YLu3V4O16 (C222)

The starting structure is that of Lu3YCr4O16 (C222), with Cr replaced by V. With the Lu_3 pseudopotential, Lu's bonds to O and F come out up to about 1% shorter than in all-electron runs with the same functional, and volumes up to 4% smaller.

Method
VASP relaxed the atoms and the lattice in PBE+U, with PBE PAW potentials (O, V_pv, Y_sv, Lu_3), a 520 eV cutoff, Gaussian smearing of 0.05 eV, U = 3.25 eV on V d and 4×4×2 k-points along the computed cell's own vectors. r2SCAN was run once at that geometry, with no U, from the same starting spins. The spins are collinear and spin–orbit coupling is left out, so no moment has an orbital part. An atom's moment is the part within a sphere round it, so the atoms' moments needn't add up to the cell's.

Computing times, on virtual CPUs of a shared server
Method | k-points | Work | Runs | Total CPU time
PBE+U (VASP) | 4×4×2 | 1 cell of 24 atoms, relaxed | 3 | 2.1 h
r2SCAN (VASP) | 4×4×2 | 1 cell of 24 atoms, fixed geometry | 1 | 74 min
A total includes any relaxation, mostly from another method's geometry, and further runs for band edges, spin states, other properties or references, whose cells and meshes can differ.

The PBE+U formation energy is against the pure elements, each relaxed by the same method but with no U on V. It includes the fitted corrections of Wang et al. (2021) that the Materials Project uses: −0.687 eV for each O and −1.700 eV for each V. In a test on known compounds, such values lay typically 0.05 eV per atom from measured enthalpies, and over 0.18 in one case of ten. It doesn't show whether the crystal is stable against other compounds.

Results
Property | Method and value
Net spin moment of the 24-atom cell | PBE+U gives 0.00 μB, r2SCAN gives 0.00 μB
Formation energy | PBE+U gives −3.213 eV/atom
Volume | PBE+U gives 13.23 Å³ per atom

In PBE+U the state given has no atom with a moment of 0.1 μB or more, and a gap at the computed k-points. Its spins started with sizes of 3 μB on V. The crystal was first relaxed from a start with parallel spins, and two other patterns of signs were then tried at that geometry. Both ended with much the same moments as the first. An order that wasn't tried may lie lower. The relaxation kept the symmetry of the atoms and their starting spins. Any distortions of under 0.02 Å were then averaged out.

Structure
The crystal is orthorhombic (C222). Its 24-atom cell in JSON:
{"lattice_angstrom": [[3.1492, -5.0194, 0.0], [3.1492, 5.0194, 0.0], [0.0, 0.0, 10.0398]], "species": ["O", "O", "O", "O", "O", "O", "O", "O", "O", "O", "O", "O", "O", "O", "O", "O", "V", "V", "V", "V", "Y", "Lu", "Lu", "Lu"], "fractional": [[0.7702, 0.5811, 0.5945], [0.2716, 0.084, 0.0937], [0.5811, 0.7702, 0.4055], [0.084, 0.2716, 0.9063], [0.9121, 0.2285, 0.3399], [0.4163, 0.7271, 0.8463], [0.2285, 0.9121, 0.6601], [0.7271, 0.4163, 0.1537], [0.4189, 0.2298, 0.4055], [0.916, 0.7284, 0.9063], [0.2298, 0.4189, 0.5945], [0.7284, 0.916, 0.0937], [0.7715, 0.0879, 0.6601], [0.2729, 0.5837, 0.1537], [0.0879, 0.7715, 0.3399], [0.5837, 0.2729, 0.8463], [0.5, 0.5, 0.5], [0.0, 0.0, 0.0], [0.5, 0.0, 0.7539], [0.0, 0.5, 0.2461], [0.0, 0.0, 0.5], [0.5, 0.5, 0.0], [0.0, 0.5, 0.7516], [0.5, 0.0, 0.2484]]}

Spin moments in μB, in the same order of atoms:
PBE+U: 0.00 0.00 0.00 0.00 0.00 0.00 0.00 0.00 0.00 0.00 0.00 0.00 0.00 0.00 0.00 0.00 0.00 0.00 0.00 0.00 0.00 0.00 0.00 0.00
r2SCAN: 0.00 0.00 0.00 0.00 0.00 0.00 0.00 0.00 0.00 0.00 0.00 0.00 0.00 0.00 0.00 0.00 0.00 0.00 0.00 0.00 0.00 0.00 0.00 0.00